Relaxed structures: RbCsMgCl4

In RbCsMgCl4, a fraction x of the Cl atoms was replaced by Br. Every composition used one cell of 7 atoms with 4 of these sites, and the atoms and the lattice relaxed.

RbCsMgCl4 (I4mm), relaxed in vdW-DF2 (SIESTA):
{"group": "I4mm", "cell": {"a": 5.129, "c": 16.877}, "sites": [["Cl", "2a", 0, 0, 0.2024], ["Cl", "2a", 0, 0, 0.5085], ["Cl", "4b", 0, 0.5, 0.3592], ["Cs", "2a", 0, 0, 0.7096], ["Mg", "2a", 0, 0, 0.3566], ["Rb", "2a", 0, 0, 0.0005]]}

RbCsMgBrCl3 (I4mm), relaxed in PBEsol (our DFT code):
{"group": "I4mm", "cell": {"a": 5.021, "c": 16.971}, "sites": [["Br", "2a", 0, 0, 0.5107], ["Cl", "2a", 0, 0, 0.2067], ["Cl", "4b", 0, 0.5, 0.3579], ["Cs", "2a", 0, 0, 0.7157], ["Mg", "2a", 0, 0, 0.352], ["Rb", "2a", 0, 0, 0.9951]]}

RbCsMgBrCl3 (I4mm), relaxed in vdW-DF2 (SIESTA):
{"group": "I4mm", "cell": {"a": 5.143, "c": 17.395}, "sites": [["Br", "2a", 0, 0, 0.5121], ["Cl", "2a", 0, 0, 0.2035], ["Cl", "4b", 0, 0.5, 0.3579], ["Cs", "2a", 0, 0, 0.7138], ["Mg", "2a", 0, 0, 0.3509], ["Rb", "2a", 0, 0, 0.0001]]}

RbCsMgBr2Cl2 (I4mm), relaxed in PBEsol (our DFT code):
{"group": "I4mm", "cell": {"a": 5.059, "c": 17.165}, "sites": [["Br", "2a", 0, 0, 0.2013], ["Br", "2a", 0, 0, 0.511], ["Cl", "4b", 0, 0.5, 0.3587], ["Cs", "2a", 0, 0, 0.7168], ["Mg", "2a", 0, 0, 0.3567], ["Rb", "2a", 0, 0, 0.9929]]}

RbCsMgBr2Cl2 (I4mm), relaxed in vdW-DF2 (SIESTA):
{"group": "I4mm", "cell": {"a": 5.191, "c": 17.63}, "sites": [["Br", "2a", 0, 0, 0.1985], ["Br", "2a", 0, 0, 0.5124], ["Cl", "4b", 0, 0.5, 0.3589], ["Cs", "2a", 0, 0, 0.7149], ["Mg", "2a", 0, 0, 0.357], ["Rb", "2a", 0, 0, 0.9956]]}

RbCsMgBr3Cl (Imm2), relaxed in PBEsol (our DFT code):
{"group": "Imm2", "cell": {"a": 5.036, "b": 5.32, "c": 17.244}, "sites": [["Br", "2a", 0, 0, 0.4896], ["Br", "2a", 0, 0, 0.7986], ["Br", "2b", 0, 0.5, 0.6401], ["Cl", "2b", 0, 0.5, 0.1427], ["Cs", "2a", 0, 0, 0.2857], ["Mg", "2a", 0, 0, 0.6437], ["Rb", "2a", 0, 0, 0.0035]]}

RbCsMgBr3Cl (Imm2), relaxed in vdW-DF2 (SIESTA):
{"group": "Imm2", "cell": {"a": 5.142, "b": 5.465, "c": 17.781}, "sites": [["Br", "2a", 0, 0, 0.6396], ["Br", "2b", 0, 0.5, 0.4882], ["Br", "2b", 0, 0.5, 0.8013], ["Cl", "2a", 0, 0, 0.1429], ["Cs", "2b", 0, 0.5, 0.2881], ["Mg", "2b", 0, 0.5, 0.6434], ["Rb", "2b", 0, 0.5, 0.0004]]}

RbCsMgBr4 (I4mm), relaxed in PBEsol (our DFT code):
{"group": "I4mm", "cell": {"a": 5.322, "c": 17.152}, "sites": [["Br", "2a", 0, 0, 0.2011], ["Br", "2a", 0, 0, 0.5104], ["Br", "4b", 0, 0.5, 0.359], ["Cs", "2a", 0, 0, 0.7141], ["Mg", "2a", 0, 0, 0.3561], ["Rb", "2a", 0, 0, 0.9964]]}

RbCsMgBr4 (I4mm), relaxed in vdW-DF2 (SIESTA):
{"group": "I4mm", "cell": {"a": 5.447, "c": 17.708}, "sites": [["Br", "2a", 0, 0, 0.1985], ["Br", "2a", 0, 0, 0.5118], ["Br", "4b", 0, 0.5, 0.3592], ["Cs", "2a", 0, 0, 0.7115], ["Mg", "2a", 0, 0, 0.3561], ["Rb", "2a", 0, 0, 0.9998]]}
